Relaxed structures: Ti2Pt2Se7Te

In Ti2Pt2Se7Te, one Pt atom in 4 (next to 5 Se and 1 Te) was replaced by Fe, Ga or Mo. All runs used one cell of 24 atoms, in which the atoms and the lattice relaxed.

Ti2Pt2Se7Te (Pm), relaxed in r2SCAN+rVV10:
{"group": "Pm", "cell": {"a": 6.378, "b": 3.685, "c": 11.53, "beta": 90.04}, "sites": [["Pt", "1a", 0.0042, 0, 0.006], ["Pt", "1b", 0.4963, 0.5, 0.0053], ["Se", "1a", 0.3325, 0, 0.891], ["Se", "1a", 0.3331, 0, 0.369], ["Se", "1a", 0.6661, 0, 0.6233], ["Se", "1a", 0.6678, 0, 0.1181], ["Se", "1b", 0.166, 0.5, 0.1268], ["Se", "1b", 0.1679, 0.5, 0.6241], ["Se", "1b", 0.8338, 0.5, 0.3695], ["Te", "1b", 0.834, 0.5, 0.8748], ["Ti", "1a", 0.9995, 0, 0.4965], ["Ti", "1b", 0.4988, 0.5, 0.4957]]}

Ti2Pt2Se7Te (Pm), relaxed in rVV10:
{"group": "Pm", "cell": {"a": 6.496, "b": 3.753, "c": 11.438, "beta": 90.06}, "sites": [["Pt", "1a", 0.0042, 0, 0.006], ["Pt", "1b", 0.4963, 0.5, 0.0052], ["Se", "1a", 0.3324, 0, 0.8872], ["Se", "1a", 0.3327, 0, 0.3667], ["Se", "1a", 0.6656, 0, 0.6257], ["Se", "1a", 0.6679, 0, 0.1216], ["Se", "1b", 0.1662, 0.5, 0.1302], ["Se", "1b", 0.1677, 0.5, 0.6267], ["Se", "1b", 0.8333, 0.5, 0.3673], ["Te", "1b", 0.8339, 0.5, 0.8709], ["Ti", "1a", 0.0004, 0, 0.4967], ["Ti", "1b", 0.4994, 0.5, 0.4958]]}

Fe substituting for Pt (next to 5 Se and 1 Te) in Ti2Pt2Se7Te (Pm), 1 in 4, spin-polarized, relaxed in r2SCAN+rVV10:
24
Lattice="-6.322 3.655 0.0023 6.322 3.655 -0.0023 0.0028 3.655 -11.5905" pbc="T T T"
Pt -3.174 5.483 -11.543
Fe 3.085 5.483 -11.473
Pt -6.281 7.31 -11.522
Pt 0.041 7.31 -11.525
Se 4.202 7.268 -10.252
Se -2.12 7.352 -10.25
Se 1.097 5.483 -10.112
Se 1.065 9.138 -10.123
Se 2.108 3.655 -7.318
Se -1.053 5.483 -7.314
Se 5.269 5.483 -7.314
Se 2.108 7.31 -7.318
Ti 0 3.658 -5.839
Ti -3.168 5.483 -5.847
Ti 3.158 5.483 -5.839
Ti 0 7.307 -5.839
Se -2.109 3.656 -4.363
Se -5.261 5.483 -4.356
Se 1.056 5.483 -4.351
Se -2.109 7.31 -4.363
Te -1.038 1.828 -1.47
Te -1.111 5.483 -1.415
Se 2.138 3.604 -1.26
Se -4.184 3.706 -1.258

Fe substituting for Pt (next to 5 Se and 1 Te) in Ti2Pt2Se7Te (Pm), 1 in 4, spin-polarized, relaxed in rVV10:
24
Lattice="-6.4313 3.7062 -0.0033 6.4313 3.7062 0.0033 -0.0072 3.7062 -11.4852" pbc="T T T"
Pt 0.024 3.703 -11.408
Pt -3.244 5.559 -11.42
Fe 3.14 5.559 -11.376
Pt 0.024 7.416 -11.408
Se 4.247 7.335 -10.107
Se -2.185 7.49 -10.11
Se 1.15 5.559 -10.007
Se 1.068 9.265 -9.977
Se 2.136 3.709 -7.291
Se -1.081 5.559 -7.292
Se 5.349 5.559 -7.279
Se 2.136 7.409 -7.291
Ti 0.015 3.712 -5.792
Ti -3.203 5.559 -5.804
Ti 3.216 5.559 -5.782
Ti 0.015 7.407 -5.792
Se -2.157 3.71 -4.301
Se -5.36 5.559 -4.297
Se 1.065 5.559 -4.283
Se -2.157 7.409 -4.301
Te -1.068 1.853 -1.494
Te -1.167 5.559 -1.444
Se 2.184 3.63 -1.267
Se -4.248 3.782 -1.27

Ga substituting for Pt (next to 5 Se and 1 Te) in Ti2Pt2Se7Te (Pm), 1 in 4, relaxed in r2SCAN+rVV10:
24
Lattice="-6.3483 3.6699 0.0208 6.3483 3.6699 -0.0208 0.0385 3.6699 -11.5987" pbc="T T T"
Pt 0.064 3.668 -11.531
Pt -3.16 5.505 -11.534
Pt 0.064 7.341 -11.531
Ga 3.131 5.505 -11.438
Se -2.04 7.293 -10.18
Se 4.308 7.387 -10.201
Se 1.041 5.505 -10.098
Se 1.096 9.175 -10.145
Se 2.134 3.666 -7.328
Se -1.05 5.505 -7.292
Se 5.301 5.505 -7.337
Se 2.134 7.343 -7.328
Ti 0.026 3.685 -5.853
Ti 3.2 5.505 -5.86
Ti 0.026 7.325 -5.853
Ti -3.165 5.505 -5.827
Se -2.094 3.665 -4.369
Se -5.264 5.505 -4.352
Se 1.077 5.505 -4.389
Se -2.094 7.344 -4.369
Te -0.998 5.505 -1.505
Te -1.058 1.835 -1.445
Se -4.245 3.643 -1.299
Se 2.103 3.697 -1.319

Ga substituting for Pt (next to 5 Se and 1 Te) in Ti2Pt2Se7Te (Pm), 1 in 4, relaxed in rVV10:
24
Lattice="-6.4621 3.7357 0.0175 6.4621 3.7357 -0.0175 0.0332 3.7357 -11.5613" pbc="T T T"
Pt 0.062 3.734 -11.497
Pt -3.218 5.604 -11.5
Pt 0.062 7.473 -11.497
Ga 3.183 5.604 -11.387
Se -2.078 7.419 -10.111
Se 4.384 7.524 -10.128
Se 1.113 9.339 -10.078
Se 1.049 5.604 -10.028
Se 2.166 3.73 -7.325
Se -1.075 5.604 -7.288
Se 5.385 5.604 -7.332
Se 2.166 7.477 -7.325
Ti 0.028 3.761 -5.835
Ti -3.236 5.604 -5.804
Ti 3.265 5.604 -5.84
Ti 0.028 7.446 -5.835
Se -2.14 3.728 -4.335
Se -5.363 5.604 -4.317
Se 1.083 5.604 -4.349
Se -2.14 7.479 -4.335
Te -1.074 1.868 -1.484
Te -1.013 5.604 -1.54
Se 2.144 3.763 -1.351
Se -4.318 3.708 -1.334

Mo substituting for Pt (next to 5 Se and 1 Te) in Ti2Pt2Se7Te (Pm), 1 in 4, relaxed in r2SCAN+rVV10:
24
Lattice="-6.2224 3.6588 0.0861 6.2224 3.6588 -0.0861 0.1623 3.6588 -11.8936" pbc="T T T"
Mo 2.854 5.488 -11.795
Pt 0.301 7.282 -11.845
Pt -5.921 7.354 -11.759
Se -1.867 7.346 -10.555
Se 4.355 7.289 -10.641
Se 1.31 9.147 -10.458
Se 1.14 5.488 -10.136
Se 2.135 3.657 -7.485
Se 5.236 5.488 -7.535
Se 2.135 7.319 -7.485
Se -1.013 5.488 -7.424
Ti 0.063 3.66 -5.981
Ti 3.157 5.488 -6.004
Ti 0.063 7.317 -5.981
Ti -3.049 5.488 -5.896
Se 1.107 5.488 -4.496
Se -1.996 3.661 -4.431
Se -5.113 5.488 -4.402
Se -1.996 7.316 -4.431
Te -0.949 1.829 -1.549
Se 2.133 3.676 -1.472
Se -4.089 3.642 -1.385
Te -1.054 5.488 -1.377
Pt -3.055 1.829 -0.008

Mo substituting for Pt (next to 5 Se and 1 Te) in Ti2Pt2Se7Te (Pm), 1 in 4, relaxed in rVV10:
24
Lattice="-6.3278 3.7218 0.0838 6.3278 3.7218 -0.0838 0.1619 3.7218 -11.8039" pbc="T T T"
Pt 0.304 7.406 -11.751
Mo 2.901 5.583 -11.705
Pt -6.024 7.481 -11.667
Se 4.419 7.403 -10.514
Se -1.909 7.484 -10.43
Se 1.324 9.305 -10.327
Se 1.177 5.583 -10.01
Se 2.175 3.718 -7.461
Se 5.325 5.583 -7.511
Se 2.175 7.448 -7.461
Se -1.041 5.583 -7.4
Ti 0.064 3.722 -5.952
Ti 3.192 5.583 -5.958
Ti 0.064 7.444 -5.952
Ti -3.097 5.583 -5.834
Se -2.028 3.724 -4.371
Se 1.121 5.583 -4.436
Se -2.028 7.441 -4.371
Se -5.204 5.583 -4.348
Te -0.969 1.861 -1.579
Se 2.175 3.731 -1.502
Se -4.153 3.712 -1.418
Te -1.081 5.583 -1.411
Pt -3.108 1.861 0.001
